Relaxed structures: Na5GaGe2

One point defect at a time was put into Na5GaGe2: Ga-on-Na antisite (12-fold site); Na vacancy (13-fold site); Ge vacancy (7-fold site). The perfect cell has 32 atoms. Its lattice was held, and the atoms relaxed.

Na5GaGe2 (P21/m), relaxed in r2SCAN:
{"group": "P2_1/m", "cell": {"a": 5.586, "b": 9.228, "c": 8.24, "beta": 98.01}, "sites": [["Ga", "2e", 0.3101, 0.75, 0.0949], ["Ge", "2e", 0.0703, 0.75, 0.8398], ["Ge", "2e", 0.4602, 0.25, 0.6451], ["Na", "2e", 0.0665, 0.75, 0.4828], ["Na", "4f", 0.1807, 0.073, 0.8852], ["Na", "4f", 0.4053, 0.0767, 0.3108]]}

Na5GaGe2 (P21/m), relaxed in PBEsol:
{"group": "P2_1/m", "cell": {"a": 5.589, "b": 9.208, "c": 8.224, "beta": 98.1}, "sites": [["Ga", "2e", 0.3101, 0.75, 0.0955], ["Ge", "2e", 0.0677, 0.75, 0.8386], ["Ge", "2e", 0.4555, 0.25, 0.6432], ["Na", "2e", 0.071, 0.75, 0.4816], ["Na", "4f", 0.1824, 0.0725, 0.8855], ["Na", "4f", 0.4018, 0.075, 0.3105]]}

A neutral Ga-on-Na antisite (12-fold site) in Na5GaGe2 (P21/m), 32-atom cell, relaxed in r2SCAN:
32
Lattice="-4.4727 0 -8.1408 6.6985 0 -8.1889 5.5856 -9.2282 -0.024" pbc="T T T"
Ga 3.898 -2.374 -15.535
Na 4.043 -5.313 -13.8
Ge 4.882 -2.302 -13.415
Na 2.115 -2.595 -12.298
Na 6.747 -7.029 -12.153
Ge 3.916 -6.81 -11.187
Ge 9.474 -7.102 -10.902
Na 5.101 -4.002 -10.86
Na -0.628 -0.488 -10.927
Na 4.585 -0.819 -10.434
Ga 7.447 -8.489 -9.514
Ge 7.315 -2.345 -9.471
Ge 1.792 -1.961 -9.406
Ga 5.182 -7.023 -9.193
Na 2.304 -8.545 -9.124
Na 2.335 -5.186 -9.113
Na 7.87 -5.369 -9.039
Na 5.501 -4.026 -7.297
Ga 2.792 -2.343 -7.303
Na -0.056 -0.663 -7.331
Na 5.705 -0.733 -7.127
Ge 6.201 -7.007 -7.028
Na 0.041 -3.956 -7.043
Ge 0.688 -6.928 -6.834
Na 8.679 -8.488 -6.096
Na 2.984 -8.602 -5.528
Na 2.863 -5.255 -5.426
Ge 3.816 -2.333 -5.203
Na 0.981 -1.94 -4.2
Na 5.631 -6.978 -4.002
Na 3.485 -3.704 -2.358
Ga 3.995 -6.94 -0.703

A neutral Ga-on-Na antisite (12-fold site) in Na5GaGe2 (P21/m), 32-atom cell, relaxed in PBEsol:
32
Lattice="-4.4703 0 -8.1199 6.7074 0 -8.1747 5.5888 -9.2079 -0.0274" pbc="T T T"
Ga 3.902 -2.371 -15.498
Na 4.107 -5.305 -13.809
Ge 4.917 -2.296 -13.373
Na 2.147 -2.626 -12.285
Na 6.737 -7.059 -12.105
Ge 3.908 -6.81 -11.178
Ge 9.445 -7.1 -10.896
Na -0.6 -0.492 -10.862
Na 5.14 -4.015 -10.845
Na 4.593 -0.817 -10.417
Ge 7.318 -2.32 -9.472
Ga 7.509 -8.421 -9.372
Ge 1.79 -1.898 -9.412
Ga 5.169 -6.973 -9.168
Na 2.29 -8.518 -9.116
Na 7.891 -5.293 -9.071
Na 2.325 -5.161 -9.103
Na 5.49 -4.072 -7.266
Ga 2.787 -2.342 -7.299
Na -0.082 -0.659 -7.304
Ge 6.358 -7.038 -7.079
Na 5.698 -0.755 -7.146
Na 0.038 -3.937 -7.048
Ge 0.677 -6.915 -6.801
Na 8.739 -8.511 -6.061
Na 2.908 -8.621 -5.494
Na 2.759 -5.194 -5.362
Ge 3.842 -2.334 -5.189
Na 1.012 -1.884 -4.204
Na 5.605 -6.956 -4.039
Na 3.547 -3.702 -2.358
Ga 3.955 -6.932 -0.695

A neutral Na vacancy (13-fold site) in Na5GaGe2 (P21/m), 32-atom cell, relaxed in r2SCAN:
31
Lattice="-4.4727 0 -8.1408 6.6985 0 -8.1889 5.5856 -9.2282 -0.024" pbc="T T T"
Ga 3.802 -2.26 -15.539
Ge 7.021 -6.864 -15.013
Na 4.2 -5.311 -13.748
Ge 4.852 -2.389 -13.452
Na 2.093 -1.783 -12.451
Na 6.862 -6.909 -12.087
Na 5.031 -0.511 -11.06
Ge 4.081 -6.889 -10.969
Na 4.578 -3.723 -10.599
Na -1.032 -0.825 -10.561
Ge 1.68 -2.303 -9.509
Ge 7.259 -2.194 -9.504
Na 7.84 -8.57 -9.12
Na 7.87 -5.164 -9.132
Na 2.236 -5.266 -8.996
Ga 5.129 -6.868 -8.886
Na 2.293 -8.474 -8.84
Na -0.136 -3.849 -7.416
Ga 2.679 -2.273 -7.396
Na 5.431 -0.651 -7.44
Na 5.519 -3.945 -7.032
Ge 6.278 -6.853 -6.867
Na -0.133 -0.514 -6.939
Na 3.209 -6.576 -5.882
Na 8.67 -8.464 -5.611
Ge 3.727 -2.176 -5.306
Na 0.983 -2.758 -4.26
Na 5.825 -6.978 -3.922
Ge 2.941 -6.874 -2.929
Na 3.992 -4.037 -2.931
Ga 3.89 -6.865 -0.81

A neutral Na vacancy (13-fold site) in Na5GaGe2 (P21/m), 32-atom cell, relaxed in PBEsol:
31
Lattice="-4.4703 0 -8.1199 6.7074 0 -8.1747 5.5888 -9.2079 -0.0274" pbc="T T T"
Ga 3.805 -2.248 -15.495
Ge 7.04 -6.842 -14.968
Na 4.213 -5.293 -13.723
Ge 4.882 -2.387 -13.406
Na 2.123 -1.719 -12.451
Na 6.847 -6.914 -12.047
Ge 4.07 -6.885 -10.959
Na 5.057 -0.502 -11.033
Na 4.589 -3.723 -10.572
Na -1.033 -0.838 -10.516
Ge 1.69 -2.3 -9.515
Ge 7.262 -2.181 -9.499
Na 7.849 -8.561 -9.102
Na 7.891 -5.141 -9.128
Na 2.241 -5.254 -8.99
Ga 5.141 -6.855 -8.871
Na 2.31 -8.455 -8.78
Na 5.406 -0.647 -7.451
Na -0.151 -3.829 -7.429
Ga 2.674 -2.286 -7.378
Na 5.541 -3.931 -7.026
Na -0.151 -0.486 -6.886
Ge 6.311 -6.827 -6.848
Na 3.219 -6.433 -5.882
Na 8.656 -8.479 -5.591
Ge 3.748 -2.197 -5.283
Na 1.008 -2.827 -4.264
Na 5.811 -6.999 -3.908
Ge 2.924 -6.866 -2.946
Na 4.044 -4.059 -2.935
Ga 3.888 -6.845 -0.814
